Crystal record: CaZnO2 (P3121)

CaZnO2 was modelled from BaZnO2 (P3121) by replacing Ba by Ca.

We optimised the atoms and lattice with plane-wave HSE06 in our DFT code, keeping the symmetry. For comparison we relaxed it with r2SCAN (our DFT code) and the machine-learned potential MACE-MPA-0.

Computing times, on virtual CPUs of a shared AMD EPYC server
Method | k-points | One run
HSE06 (our DFT code) | 5×5×4 | 1.8 min on 2 CPUs
r2SCAN (our DFT code) | 5×5×4 | 45 s on 1 CPU
r2SCAN+D3(BJ) (our DFT code) | 5×5×4 | 26 s on 1 CPU
HISS (our DFT code) | 3×3×3 | 87 s on 1 CPU
MACE-MPA-0 | n/a | under 1 s on 1 CPU
One run is the wall time to compute the 12-atom cell from scratch, at fixed geometry with those k-points, plus any analysis of its bands, orbitals and charges, which differs between methods. Semilocal runs correct the energies, forces and stresses of HISS (our DFT code) for a coarse k-mesh, and a single run's time leaves them out.

The crystal is trigonal (P3121). Its primitive cell in POSCAR format:
CaZnO2
1.0
5.4743 0 0
-2.7372 4.7409 0
0 0 6.4061
O Zn Ca
6 3 3
Direct
0.0647 0.6658 0.9324
0.3342 0.3989 0.2657
0.6011 0.9353 0.599
0.6658 0.0647 0.0676
0.3989 0.3342 0.7343
0.9353 0.6011 0.401
0.3956 0 0.8333
0 0.3956 0.1667
0.6044 0.6044 0.5
0.3559 0 0.3333
0 0.3559 0.6667
0.6441 0.6441 0

Ca has 4 O at 2.29 to 2.30 Å; Zn has 4 O at 1.93 to 2.01 Å.

Property | Method and value
Band gap (eV) | HSE06 gives 4.02, r2SCAN gives 2.92
Formation energy (eV/atom) | HSE06 gives −2.182, r2SCAN gives −2.334, MACE-MPA-0 gives −2.251
Volume per atom (Å³) | HSE06 gives 13.85, r2SCAN gives 13.74, MACE-MPA-0 gives 14.41
Bulk modulus (GPa) | MACE-MPA-0 gives 97
Harmonic-mean electron mass (m_e) | r2SCAN gives 0.397
Harmonic-mean hole mass (m_e) | r2SCAN gives 3.56

In HSE06 the gap is direct.

At 0 K, PBEsol in our DFT code finds it unstable, with imaginary vibration at the zone centre (down to 31i cm⁻¹), though BEEF-vdW in the program VASP finds no imaginary vibration at the zone centre.